Ca2CdSnS4 (P4/mmm)

Ca2CdSnS4 was built from Mg2CdZnO4 (P4/mmm; itself made from Mg3ZnO4 by substitution) by replacing Mg by Ca, then replacing O by S, then replacing Zn by Sn.

Method
VASP relaxed the cell in PBE, with PBE PAW potentials (S, Ca_sv, Cd, Sn_d), a 500 eV cutoff, Gaussian smearing of 0.1 eV. A copy was also relaxed with the machine-learned potential PET-OMAD-S.

Computing times, on virtual CPUs of a shared server
Method | k-points | One run
PBE (VASP) | 7×7×7 | 2.4 min on 1 CPU
PET-OMAD-S | n/a | under 1 s on 1 CPU
One run is the wall time to compute the 8-atom cell from scratch, at fixed geometry with those k-points, plus any analysis of its bands, orbitals and charges, which differs between methods.

The density of states is a broadened average over interpolated bands, and can be 20% or more from the value at the Fermi level itself. The formation energy's elemental references include the S8 molecule.

Structure
The crystal is tetragonal (P4/mmm). Its primitive cell in fractional coordinates:
a, b, c = 5.69, 5.69, 5.721 Å; α, β, γ = 90°, 90°, 90°
S 0.5 0 0
S 0.5 0.5 0.5
S 0 0 0.5
S 0 0.5 0
Ca 0 0.5 0.5
Ca 0.5 0 0.5
Sn 0 0 0
Cd 0.5 0.5 0

Stability
At 0 K, PET-OMAD-S finds no imaginary vibration in a supercell of 64 atoms.

Properties
Method | Formation energy (eV/atom) | Volume per atom (Å³) | Bulk modulus (GPa) | Density of states at E_F (states/eV per atom)
PBE | −1.293 | 23.16 | n/a | 0.08
PET-OMAD-S | −1.355 | 21.99 | 63 | n/a

It has no band gap in PBE, and the states at the Fermi level are mainly S p and Sn s.